Relaxed structures: GePb3

In GePb3, every Ge atom was replaced by C or Sn. Each began in the structure of GePb3, and the atoms and the lattice relaxed within its symmetry.

CPb3 (Pmmn), relaxed in PBEsol (VASP):
{"group": "Pmmn", "origin": 2, "cell": {"a": 3.581, "b": 8.055, "c": 7.735}, "sites": [["C", "2a", 0.25, 0.25, 0.6973], ["Pb", "2b", 0.25, 0.75, 0.488], ["Pb", "4e", 0.25, 0.5053, 0.82]]}

SnPb3 (Pmmn), relaxed in PBEsol (VASP):
{"group": "Pmmn", "origin": 2, "cell": {"a": 4.812, "b": 9.675, "c": 6.804}, "sites": [["Pb", "2b", 0.25, 0.75, 0.6158], ["Pb", "4e", 0.25, 0.0018, 0.871], ["Sn", "2a", 0.25, 0.25, 0.6292]]}

SnPb3 (Pmmn), held on the lattice of GePb3, relaxed in r2SCAN (VASP):
{"group": "Pmmn", "origin": 2, "cell": {"a": 4.651, "b": 9.423, "c": 6.717}, "sites": [["Pb", "2b", 0.25, 0.75, 0.6146], ["Pb", "4e", 0.25, 0.0005, 0.87], ["Sn", "2a", 0.25, 0.25, 0.6322]]}

SnPb3 (Pmmn), held on the lattice of GePb3, relaxed in PBEsol (VASP):
{"group": "Pmmn", "origin": 2, "cell": {"a": 4.629, "b": 9.374, "c": 6.676}, "sites": [["Pb", "2b", 0.25, 0.75, 0.6175], ["Pb", "4e", 0.25, 0.0017, 0.8701], ["Sn", "2a", 0.25, 0.25, 0.6292]]}
